Relaxed structures: MoMn2Al

The outermost plane of Al on both faces of a (110) film of MoMn2Al was replaced by Ga, In or Sn. The film has 16 atoms in its cell. They relaxed, at the in-plane lattice that an earlier step gave it.

A (110) film of MoMn2Al, about 8 Å thick, spin-polarized, relaxed in PBEsol:
16
Lattice="5.7528 0 0 0 4.1647 0 0 0 19.2471" pbc="T T F"
Al 2.876 0 6.275
Mo 0 0 6.443
Mn 1.409 2.082 6.628
Mn 4.344 2.082 6.628
Mn 1.391 0 8.495
Mn 4.362 0 8.495
Mo 0 2.082 8.6
Al 2.876 2.082 8.667
Mo 0 0 10.647
Al 2.876 0 10.58
Mn 1.391 2.082 10.753
Mn 4.362 2.082 10.753
Mn 1.409 0 12.62
Mn 4.344 0 12.62
Mo 0 2.082 12.804
Al 2.876 2.082 12.973

A (110) film of MoMn2Al, about 8 Å thick, with Ga for the outermost Al, spin-polarized, relaxed in PBEsol:
16
Lattice="5.7528 0 0 0 4.1647 0 0 0 19.6959" pbc="T T F"
Ga 2.876 0 6.458
Mo 0 0 6.674
Mn 1.438 2.082 6.856
Mn 4.315 2.082 6.856
Mn 1.391 0 8.711
Mn 4.362 0 8.711
Mo 0 2.082 8.825
Al 2.876 2.082 8.914
Al 2.876 0 10.782
Mo 0 0 10.871
Mn 1.391 2.082 10.985
Mn 4.362 2.082 10.985
Mn 1.438 0 12.839
Mn 4.315 0 12.839
Mo 0 2.082 13.022
Ga 2.876 2.082 13.238

A (110) film of MoMn2Al, about 8 Å thick, with In for the outermost Al, spin-polarized, relaxed in PBEsol:
16
Lattice="5.7528 0 0 0 4.1647 0 0 0 19.6959" pbc="T T F"
In 2.876 0 6.096
Mo 0 0 6.657
Mn 1.373 2.082 6.854
Mn 4.38 2.082 6.854
Mn 1.395 0 8.697
Mn 4.357 0 8.697
Mo 0 2.082 8.829
Al 2.876 2.082 8.894
Al 2.876 0 10.801
Mo 0 0 10.866
Mn 1.395 2.082 10.999
Mn 4.357 2.082 10.999
Mn 1.373 0 12.842
Mn 4.38 0 12.842
Mo 0 2.082 13.039
In 2.876 2.082 13.6

A (110) film of MoMn2Al, about 8 Å thick, with Sn for the outermost Al, spin-polarized, relaxed in PBEsol:
16
Lattice="5.7528 0 0 0 4.1647 0 0 0 19.6959" pbc="T T F"
Sn 2.876 0 6.197
Mo 0 0 6.668
Mn 1.379 2.082 6.856
Mn 4.374 2.082 6.856
Mn 1.398 0 8.704
Mn 4.355 0 8.704
Mo 0 2.082 8.832
Al 2.876 2.082 8.903
Al 2.876 0 10.792
Mo 0 0 10.864
Mn 1.398 2.082 10.992
Mn 4.355 2.082 10.992
Mn 1.379 0 12.84
Mn 4.374 0 12.84
Mo 0 2.082 13.028
Sn 2.876 2.082 13.499
